Relaxed structures: InGa2PAs2

The amount of Si in InGa2PAs2 was varied, by putting it in place of one Ga atom (next to 1 As and 3 P) in cells of 54, 24 and 12 atoms. In each cell the atoms and the lattice relaxed.

Si substituting for Ga (next to 1 As and 3 P) in InGa2PAs2 (P3m1), 5.56% Si, relaxed in PBE:
{"group": "R3m", "cell": {"a": 12.352, "c": 30.271}, "sites": [["As", "3a", 0, 0, 0.256], ["As", "3a", 0, 0, 0.5893], ["As", "3a", 0, 0, 0.9252], ["As", "9b", 0.1103, 0.5552, 0.8005], ["As", "9b", 0.1109, 0.5554, 0.1334], ["As", "9b", 0.111, 0.5555, 0.4667], ["As", "18c", 0.0001, 0.3328, 0.5891], ["Ga", "3a", 0, 0, 0.3378], ["Ga", "3a", 0, 0, 0.6711], ["Ga", "9b", 0.2198, 0.1099, 0.1073], ["Ga", "9b", 0.2216, 0.1108, 0.4403], ["Ga", "9b", 0.2222, 0.4444, 0.44], ["Ga", "18c", 0.0023, 0.3344, 0.0041], ["In", "9b", 0.1097, 0.5549, 0.5552], ["In", "9b", 0.1107, 0.2214, 0.5545], ["In", "9b", 0.111, 0.2219, 0.2217], ["P", "9b", 0.2144, 0.1072, 0.0272], ["P", "9b", 0.2215, 0.1107, 0.3612], ["P", "9b", 0.2222, 0.1111, 0.6943], ["Si", "3a", 0, 0, 0.0047]]}

Si substituting for Ga (next to 1 As and 3 P) in InGa2PAs2 (P3m1), 12.5% Si, spin-polarized, relaxed in PBE:
{"group": "P3m1", "cell": {"a": 8.238, "c": 10.076}, "sites": [["As", "1a", 0, 0, 0.1105], ["As", "1b", "1/3", "2/3", 0.7244], ["As", "3d", 0.0038, 0.5019, 0.1003], ["As", "3d", 0.3322, 0.1661, 0.7366], ["Ga", "1c", "2/3", "1/3", 0.6567], ["Ga", "3d", 0.1641, 0.3282, 0.6529], ["Ga", "3d", 0.5019, 0.0038, 0.3454], ["In", "1b", "1/3", "2/3", 0.9895], ["In", "3d", 0.3346, 0.1673, 0.0013], ["P", "1c", "2/3", "1/3", 0.4186], ["P", "3d", 0.161, 0.322, 0.4142], ["Si", "1a", 0, 0, 0.3481]]}

Si substituting for Ga (next to 1 As and 3 P) in InGa2PAs2 (P3m1), 25% Si, spin-polarized, relaxed in PBE:
12
Lattice="3.5865 0 -2.0707 -3.5865 0 -2.0707 0 19.7792 0" pbc="T T T"
As -1.195 1.12 -2.071
Si -1.195 3.51 -2.071
P 1.195 3.963 -2.071
Ga 1.195 6.368 -2.071
As -1.195 10.846 -2.071
Ga -1.195 13.325 -2.071
P 1.195 14.021 -2.071
Ga 1.195 16.409 -2.071
In 0 0.089 0
As 0 7.153 0
In 0 9.823 0
As 0 17.213 0
